Computed properties of Sn3Ge6Si (R3m)

The starting structure is that of Ge (Fd-3m), with 1/10 of the Ge replaced by Si and 3/10 of the Ge replaced by Sn in one ordered arrangement.

We optimised the atoms and lattice with plane-wave PBEsol in VASP, keeping the symmetry. For comparison we relaxed it with the machine-learned potential MACE-MPA-0.

Computing times, on virtual CPUs of a shared server
Method | k-points | One run
PBEsol (VASP) | 8×8×8 | 2.4 min on 8 CPUs
TPSS (VASP) | 8×8×8 | 7.8 min on 2 CPUs
MACE-MPA-0 | n/a | under 1 s on 1 CPU
One run is the wall time to compute the 10-atom cell from scratch, at fixed geometry with those k-points, plus any analysis of its bands, orbitals and charges, which differs between methods.

The density of states is a broadened average over interpolated bands, and can be 20% or more from the value at the Fermi level itself.

The crystal is trigonal (R3m). Its primitive cell in POSCAR format:
Sn3Ge6Si
1.0
-2.0941 3.6271 0
-2.0941 -3.6271 0
2.0941 -1.209 17.0871
Si Ge Sn
1 6 3
Direct
0.4926 0.2463 0.7389
0.2968 0.6484 0.9452
0.3988 0.1994 0.5982
0.7029 0.8515 0.5544
0.6072 0.8036 0.4108
0.7999 0.4 0.1999
0.104 0.052 0.156
0.0006 0.0003 0.0009
0.1939 0.597 0.7909
0.9033 0.4517 0.355

Property | Method and value
Formation energy (eV/atom) | PBEsol gives 0.063, MACE-MPA-0 gives 0.060
Volume per atom (Å³) | PBEsol gives 25.96, MACE-MPA-0 gives 26.40
Bulk modulus (GPa) | MACE-MPA-0 gives 60
Density of states at E_F (states/eV per atom) | PBEsol gives 0.05

It has no band gap in PBEsol, and the states at the Fermi level are mainly Ge p and Sn p.

At 0 K, MACE-MPA-0 finds no imaginary vibration in a supercell of 40 atoms. In PBEsol it is unstable against its elements.